Relaxed structures: Na2SeO

One point defect at a time was put into Na2SeO: O vacancy; Se vacancy. The perfect cell has 32 atoms. Its lattice was held, and the atoms relaxed.

Na2SeO (P4/mmm), relaxed in PBE (Quantum ESPRESSO):
{"group": "P4/mmm", "cell": {"a": 2.916, "c": 7.789}, "sites": [["Na", "2g", 0, 0, 0.1647], ["O", "1c", 0.5, 0.5, 0], ["Se", "1d", 0.5, 0.5, 0.5]]}

A neutral O vacancy in Na2SeO (P4/mmm), 32-atom cell, relaxed in PBE (Quantum ESPRESSO):
{"group": "I4/mmm", "cell": {"a": 8.249, "c": 15.578}, "sites": [["Na", "16n", 0, 0.2458, 0.4199], ["Na", "16n", 0, 0.2648, 0.0874], ["O", "2b", 0, 0, 0.5], ["O", "4c", 0, 0.5, 0], ["O", "8h", 0.2291, 0.2291, 0], ["Se", "4d", 0, 0.5, 0.25], ["Se", "4e", 0, 0, 0.2435], ["Se", "8f", 0.25, 0.25, 0.25]]}

A neutral Se vacancy in Na2SeO (P4/mmm), 32-atom cell, relaxed in PBE (Quantum ESPRESSO):
{"group": "I4/mmm", "cell": {"a": 8.249, "c": 15.578}, "sites": [["Na", "16n", 0, 0.2488, 0.3288], ["Na", "16n", 0, 0.2555, 0.1641], ["O", "4d", 0, 0.5, 0.25], ["O", "4e", 0, 0, 0.2387], ["O", "8f", 0.25, 0.25, 0.25], ["Se", "2b", 0, 0, 0.5], ["Se", "4c", 0, 0.5, 0], ["Se", "8h", 0.2384, 0.2384, 0.5]]}
